Crystal record: Pt4Ni2CuAgAl8 (Imm2)

This crystal was built from Pt2NiCuAl4 (Amm2; itself made from NiAl by substitution) by replacing 50% of the Cu by Ag in an ordered pattern.

How was it computed?
PBE: plane-wave DFT, gave the structure
r2SCAN: meta-GGA DFT, relaxed for itself

Computing times, on virtual CPUs of a shared Intel Xeon (Granite Rapids) server
Method | k-points | One run
PBE | 6×6×6 | 3.3 min on 2 CPUs
r2SCAN | 6×6×6 | 2.4 min on 1 CPU
One run is the wall time to compute the 16-atom cell from scratch, at fixed geometry with those k-points, plus any analysis of its bands, orbitals and charges, which differs between methods.

The density of states is a broadened average over interpolated bands, and can be 20% or more from the value at the Fermi level itself. The properties listed below are for a state with no moment on Ni. The k-mesh alone can make changes of about 3% in the density of states, so its trend here is hardly resolved.

Where are the atoms?
The crystal is orthorhombic, Imm2 (No. 44), with a = 6.056 Å, b = 6.140 Å, c = 12.168 Å. Its sites are Al 8e (0.232, 0.242, 0.3814), 8e (0.259, 0.242, 0.1191); Ni 2a (0, 0, 0.5086), 2b (0, 1/2, 0.4984); Ag 2a (0, 0, 0.7519); Cu 2b (1/2, 0, 0.2542); Pt 2a (0, 0, 0.9926), 2b (1/2, 0, 0.4983), 2a (0, 0, 0.2449), 2b (0, 1/2, 0.2492).

What is known of its stability?
Its PBE energy of mixing from Pt2NiCuAl4 and Pt2NiAgAl4 in the Amm2 structure is +7 meV/atom.

What does the calculation predict?
Formation energy (eV/atom): PBE gives −0.666, r2SCAN gives −0.703
Volume per atom (Å³): PBE gives 14.14, r2SCAN gives 13.77
Density of states within 0.4 eV of E_F (states/eV per atom): PBE gives 0.29, r2SCAN gives 0.27

It has no band gap in PBE. The machine-learned potential SevenNet-l3i5 has no result, as it relaxes the crystal to another structure. The force field EAM has no result, as it relaxes the crystal to another structure.